Relaxed structures: TiRuSi

The amount of Sb in TiRuSi was varied, by putting it in place of one Si atom in cells of 24 and 12 atoms. In each cell the atoms and the lattice relaxed.

TiRuSi (Pnma), relaxed in r2SCAN+D3(BJ)-ATM:
{"group": "Pnma", "cell": {"a": 6.096, "b": 3.962, "c": 7.106}, "sites": [["Ru", "4c", 0.1634, 0.25, 0.4442], ["Si", "4c", 0.223, 0.75, 0.6207], ["Ti", "4c", 0.0099, 0.25, 0.8084]]}

Sb substituting for Si in TiRuSi (Pnma), 12.5% Sb, relaxed in r2SCAN:
24
Lattice="-6.1588 3.9741 -0.0246 6.1588 3.9741 0.0246 -0.0294 3.9741 -7.2554" pbc="T T T"
Ru -2.082 8.942 -6.995
Ru 4.061 8.942 -6.801
Si 1.603 8.942 -6.486
Si 1.742 4.968 -6.34
Ti -0.113 6.855 -5.928
Ti -0.113 11.028 -5.928
Ti -3.3 6.764 -5.015
Ti 2.859 7.145 -4.99
Si -1.351 4.968 -4.49
Sb -1.529 8.942 -4.5
Ru 1.041 4.968 -4.044
Ru 1.104 8.942 -4.047
Ru -0.932 3.057 -3.147
Ru -0.932 6.878 -3.147
Si 1.378 2.985 -2.699
Si 1.378 6.95 -2.699
Ti -2.968 4.968 -2.274
Ti 3.049 4.968 -2.1
Ti 0.14 0.994 -1.361
Ti -0.008 4.968 -1.432
Si -1.709 2.947 -0.904
Si -1.709 6.989 -0.904
Ru -4.061 2.996 -0.43
Ru 2.098 2.965 -0.406

Sb substituting for Si in TiRuSi (Pnma), 12.5% Sb, relaxed in PBEsol:
24
Lattice="-6.0869 3.9558 -0.0284 6.0869 3.9558 0.0284 -0.0335 3.9558 -7.2522" pbc="T T T"
Ru -2.062 8.901 -6.995
Ru 4.004 8.901 -6.797
Si 1.556 8.901 -6.476
Si 1.7 4.945 -6.323
Ti -0.135 6.836 -5.939
Ti -0.135 10.965 -5.939
Ti -3.276 6.73 -5.007
Ti 2.811 7.116 -4.979
Si -1.34 4.945 -4.506
Sb -1.54 8.901 -4.501
Ru 1.04 4.945 -4.028
Ru 1.083 8.901 -4.04
Ru -0.923 3.044 -3.159
Ru -0.923 6.845 -3.159
Si 1.381 2.968 -2.687
Si 1.381 6.922 -2.687
Ti -2.915 4.945 -2.291
Ti 3.025 4.945 -2.097
Ti 0.003 4.945 -1.424
Ti 0.154 0.989 -1.344
Si -1.672 2.93 -0.914
Si -1.672 6.96 -0.914
Ru 2.07 2.948 -0.396
Ru -4.017 2.986 -0.424

Sb substituting for Si in TiRuSi (Pnma), 12.5% Sb, relaxed in r2SCAN+D3(BJ)-ATM:
24
Lattice="-6.1333 3.964 -0.0251 6.1333 3.964 0.0251 -0.0299 3.964 -7.2424" pbc="T T T"
Ru -2.073 8.919 -6.982
Ru 4.042 8.919 -6.789
Si 1.592 8.919 -6.472
Si 1.73 4.955 -6.327
Ti -0.116 6.843 -5.919
Ti -0.116 10.995 -5.919
Ti -3.287 6.749 -5.006
Ti 2.847 7.125 -4.981
Si -1.345 4.955 -4.487
Sb -1.529 8.919 -4.491
Ru 1.04 4.955 -4.034
Ru 1.097 8.919 -4.04
Ru -0.932 3.05 -3.144
Ru -0.932 6.86 -3.144
Si 1.376 2.976 -2.694
Si 1.376 6.933 -2.694
Ti -2.95 4.955 -2.272
Ti 3.04 4.955 -2.096
Ti 0.142 0.991 -1.356
Ti -0.002 4.955 -1.425
Si -1.699 2.939 -0.903
Si -1.699 6.971 -0.903
Ru -4.047 2.989 -0.429
Ru 2.086 2.957 -0.404

Sb substituting for Si in TiRuSi (Pnma), 12.5% Sb, relaxed in HSE06:
24
Lattice="-6.138 3.9747 -0.0218 6.138 3.9747 0.0218 -0.0263 3.9747 -7.1908" pbc="T T T"
Ru -2.068 8.943 -6.933
Ru 4.058 8.943 -6.753
Si 1.616 8.943 -6.425
Si 1.747 4.968 -6.293
Ti -0.085 6.855 -5.861
Ti -0.085 11.031 -5.861
Ti -3.259 6.77 -4.982
Ti 2.879 7.141 -4.96
Sb -1.507 8.943 -4.459
Si -1.339 4.968 -4.44
Ru 1.035 4.968 -4.003
Ru 1.104 8.943 -4.001
Ru -0.936 3.052 -3.125
Ru -0.936 6.885 -3.125
Si 1.36 2.989 -2.68
Si 1.36 6.948 -2.68
Ti -2.986 4.968 -2.233
Ti 3.03 4.968 -2.078
Ti 0.104 0.994 -1.375
Ti -0.022 4.968 -1.428
Si -1.714 2.954 -0.89
Si -1.714 6.983 -0.89
Ru -4.049 2.993 -0.418
Ru 2.089 2.969 -0.396

Sb substituting for Si in TiRuSi (Pnma), 25% Sb, relaxed in r2SCAN:
12
Lattice="0 -3.99 0 -6.2366 0 -0.0623 -0.0743 0 -7.3335" pbc="T T T"
Ru -2.172 -2.993 -7.043
Si -4.593 -2.993 -6.572
Ti -0.14 -0.998 -6.066
Ti -3.491 -0.998 -5.098
Sb -1.519 -2.993 -4.547
Ru -5.115 -2.993 -4.166
Ru -0.874 -0.998 -3.09
Si -4.824 -0.998 -2.744
Ti -3.112 -2.993 -2.183
Ti -6.194 -2.993 -1.487
Si -1.737 -0.998 -0.915
Ru -4.096 -0.998 -0.463

Sb substituting for Si in TiRuSi (Pnma), 25% Sb, relaxed in PBEsol:
12
Lattice="0 -3.9785 0 -6.1544 0 -0.0708 -0.0834 0 -7.321" pbc="T T T"
Ru -2.159 -2.984 -7.031
Si -4.567 -2.984 -6.559
Ti -0.17 -0.995 -6.063
Ti -3.458 -0.995 -5.099
Sb -1.518 -2.984 -4.546
Ru -5.043 -2.984 -4.152
Ru -0.866 -0.995 -3.108
Si -4.743 -0.995 -2.742
Ti -3.06 -2.984 -2.181
Ti -6.102 -2.984 -1.483
Si -1.696 -0.995 -0.924
Ru -4.046 -0.995 -0.462

Sb substituting for Si in TiRuSi (Pnma), 25% Sb, relaxed in r2SCAN+D3(BJ)-ATM:
12
Lattice="0 -3.9804 0 -6.208 0 -0.0631 -0.075 0 -7.3198" pbc="T T T"
Ru -2.163 -2.985 -7.029
Si -4.578 -2.985 -6.559
Ti -0.145 -0.995 -6.055
Ti -3.474 -0.995 -5.091
Sb -1.516 -2.985 -4.54
Ru -5.09 -2.985 -4.156
Ru -0.873 -0.995 -3.089
Si -4.799 -0.995 -2.74
Ti -3.094 -2.985 -2.181
Ti -6.16 -2.985 -1.481
Si -1.726 -0.995 -0.915
Ru -4.08 -0.995 -0.462

Sb substituting for Si in TiRuSi (Pnma), 25% Sb, relaxed in HSE06:
12
Lattice="0 -3.9809 0 -6.2138 0 -0.0489 -0.0588 0 -7.2779" pbc="T T T"
Ru -2.142 -2.986 -6.993
Si -4.541 -2.986 -6.505
Ti -0.102 -0.995 -6.003
Ti -3.433 -0.995 -5.047
Sb -1.496 -2.986 -4.515
Ru -5.103 -2.986 -4.125
Ru -0.878 -0.995 -3.063
Si -4.814 -0.995 -2.717
Ti -3.099 -2.986 -2.174
Ti -6.188 -2.986 -1.484
Si -1.746 -0.995 -0.9
Ru -4.093 -0.995 -0.433

Sb substituting for Si in TiRuSi (Pnma), 25% Sb, relaxed in HISS:
12
Lattice="0 -3.9641 0 -6.2045 0 -0.0446 -0.0541 0 -7.2352" pbc="T T T"
Ru -2.143 -2.973 -6.946
Si -4.524 -2.973 -6.462
Ti -0.084 -0.991 -5.954
Ti -3.399 -0.991 -5.032
Sb -1.488 -2.973 -4.484
Ru -5.109 -2.973 -4.103
Ru -0.883 -0.991 -3.037
Si -4.812 -0.991 -2.713
Ti -3.09 -2.973 -2.16
Ti -6.175 -2.973 -1.477
Si -1.749 -0.991 -0.884
Ru -4.093 -0.991 -0.427
